Relaxed structures: CdS

The crystal structure of CdS was changed from wurtzite to NiAs type, Pmmn or P3m1. The composition was held, and the atoms and the lattice relaxed within each structure's symmetry.

CdS (P63/mmc), relaxed in PBE+D3(BJ) (Quantum ESPRESSO):
{"group": "P6_3/mmc", "cell": {"a": 3.824, "c": 6.422}, "sites": [["Cd", "2a", 0, 0, 0], ["S", "2c", "1/3", "2/3", 0.25]]}

CdS (P63/mmc), relaxed in r2SCAN+D3(BJ) (VASP):
{"group": "P6_3/mmc", "cell": {"a": 3.821, "c": 6.423}, "sites": [["Cd", "2a", 0, 0, 0], ["S", "2c", "1/3", "2/3", 0.25]]}

CdS (P-6m2), unstable to distortion according to a learned potential, relaxed in r2SCAN+D3(BJ) (VASP):
{"group": "P-6m2", "cell": {"a": 3.726, "c": 3.425}, "sites": [["Cd", "1b", 0, 0, 0.5], ["S", "1e", "2/3", "1/3", 0]]}
